Relaxed structures: LaNb26C27

A second La atom was put on Nb sites at different distances from the first, in La-doped NbC. All runs used one cell of 54 atoms, in which the atoms and the lattice relaxed.

LaNb26C27 (Fm-3m), relaxed in r2SCAN:
{"group": "Fm-3m", "cell": {"a": 13.551}, "sites": [["C", "4b", 0, 0, 0.5], ["C", "24e", 0, 0, 0.1787], ["C", "32f", 0.1663, 0.1663, 0.1663], ["C", "48i", 0, 0.1658, 0.3342], ["La", "4a", 0, 0, 0], ["Nb", "24e", 0, 0, 0.3357], ["Nb", "32f", 0.1679, 0.1679, 0.3321], ["Nb", "48h", 0, 0.1699, 0.1699]]}

LaNb26C27 (Fm-3m), relaxed in PBEsol:
{"group": "Fm-3m", "cell": {"a": 13.449}, "sites": [["C", "4b", 0, 0, 0.5], ["C", "24e", 0, 0, 0.1782], ["C", "32f", 0.1666, 0.1666, 0.1666], ["C", "48i", 0, 0.1659, 0.3341], ["La", "4a", 0, 0, 0], ["Nb", "24e", 0, 0, 0.3362], ["Nb", "32f", 0.1674, 0.1674, 0.3326], ["Nb", "48h", 0, 0.1695, 0.1695]]}

La2Nb25C27 (Immm), close pair, relaxed in r2SCAN:
{"group": "Immm", "cell": {"a": 9.592, "b": 9.679, "c": 13.692}, "sites": [["C", "2d", 0, 0.5, 0], ["C", "4f", 0.1642, 0, 0.5], ["C", "4g", 0, 0.2017, 0], ["C", "4j", 0, 0.5, 0.3346], ["C", "8l", 0, 0.1659, 0.3359], ["C", "8m", 0.166, 0, 0.1789], ["C", "8n", 0.1584, 0.3244, 0.5], ["C", "16o", 0.168, 0.3345, 0.1662], ["La", "4e", 0.1574, 0, 0], ["Nb", "2b", 0, 0.5, 0.5], ["Nb", "4h", 0, 0.163, 0.5], ["Nb", "4j", 0, 0.5, 0.1697], ["Nb", "8l", 0, 0.1757, 0.1766], ["Nb", "8m", 0.1683, 0, 0.3355], ["Nb", "8n", 0.1677, 0.341, 0], ["Nb", "16o", 0.1647, 0.3334, 0.3304]]}

La2Nb25C27 (Immm), close pair, relaxed in PBEsol:
{"group": "Immm", "cell": {"a": 9.513, "b": 9.608, "c": 13.577}, "sites": [["C", "2d", 0, 0.5, 0], ["C", "4f", 0.1639, 0, 0.5], ["C", "4g", 0, 0.2014, 0], ["C", "4j", 0, 0.5, 0.3342], ["C", "8l", 0, 0.1662, 0.336], ["C", "8m", 0.166, 0, 0.1783], ["C", "8n", 0.159, 0.3253, 0.5], ["C", "16o", 0.1679, 0.3347, 0.1662], ["La", "4e", 0.1564, 0, 0], ["Nb", "2b", 0, 0.5, 0.5], ["Nb", "4h", 0, 0.1624, 0.5], ["Nb", "4j", 0, 0.5, 0.1687], ["Nb", "8l", 0, 0.1746, 0.1759], ["Nb", "8m", 0.1673, 0, 0.336], ["Nb", "8n", 0.1689, 0.3411, 0], ["Nb", "16o", 0.1653, 0.3329, 0.3309]]}

La2Nb25C27 (I4/mmm), middle pair, relaxed in r2SCAN:
{"group": "I4/mmm", "cell": {"a": 9.656, "c": 13.669}, "sites": [["C", "2b", 0, 0, 0.5], ["C", "4e", 0, 0, 0.1557], ["C", "8h", 0.1653, 0.1653, 0], ["C", "8j", 0, 0.3337, 0.5], ["C", "16m", 0.178, 0.178, 0.3334], ["C", "16n", 0, 0.3327, 0.1669], ["La", "4e", 0, 0, 0.3291], ["Nb", "2a", 0, 0, 0], ["Nb", "8h", 0.1719, 0.1719, 0.5], ["Nb", "8i", 0, 0.3359, 0], ["Nb", "16m", 0.1668, 0.1668, 0.1613], ["Nb", "16n", 0, 0.3398, 0.3356]]}

La2Nb25C27 (I4/mmm), middle pair, relaxed in PBEsol:
{"group": "I4/mmm", "cell": {"a": 9.584, "c": 13.539}, "sites": [["C", "2a", 0, 0, 0], ["C", "4e", 0, 0, 0.3433], ["C", "8h", 0.165, 0.165, 0.5], ["C", "8i", 0, 0.3343, 0], ["C", "16m", 0.1773, 0.1773, 0.1669], ["C", "16n", 0, 0.3326, 0.3332], ["La", "4e", 0, 0, 0.1698], ["Nb", "2b", 0, 0, 0.5], ["Nb", "8h", 0.1726, 0.1726, 0], ["Nb", "8j", 0, 0.3344, 0.5], ["Nb", "16m", 0.1664, 0.1664, 0.3372], ["Nb", "16n", 0, 0.339, 0.1653]]}

La2Nb25C27 (R-3m), far pair, relaxed in r2SCAN:
{"group": "R-3m", "cell": {"a": 9.659, "c": 23.648}, "sites": [["C", "3a", 0, 0, 0], ["C", "6c", 0, 0, 0.3329], ["C", "18f", 0, 0.3351, 0], ["C", "18h", 0.0945, 0.5472, 0.8929], ["C", "18h", 0.0954, 0.5477, 0.5595], ["C", "18h", 0.1108, 0.2215, 0.5564], ["La", "6c", 0, 0, 0.1675], ["Nb", "3b", 0, 0, 0.5], ["Nb", "18g", 0, 0.3237, 0.5], ["Nb", "18h", 0.1082, 0.5541, 0.3854], ["Nb", "18h", 0.1085, 0.2171, 0.389], ["Nb", "18h", 0.1111, 0.2222, 0.0533]]}

La2Nb25C27 (R-3m), far pair, relaxed in PBEsol:
{"group": "R-3m", "cell": {"a": 9.58, "c": 23.463}, "sites": [["C", "3a", 0, 0, 0], ["C", "6c", 0, 0, 0.3331], ["C", "18f", 0, 0.3349, 0], ["C", "18h", 0.0958, 0.5479, 0.8929], ["C", "18h", 0.0961, 0.548, 0.5593], ["C", "18h", 0.1105, 0.2211, 0.5562], ["La", "6c", 0, 0, 0.1672], ["Nb", "3b", 0, 0, 0.5], ["Nb", "18g", 0, 0.3257, 0.5], ["Nb", "18h", 0.1087, 0.2174, 0.3884], ["Nb", "18h", 0.1095, 0.5548, 0.7203], ["Nb", "18h", 0.1101, 0.5551, 0.3858]]}
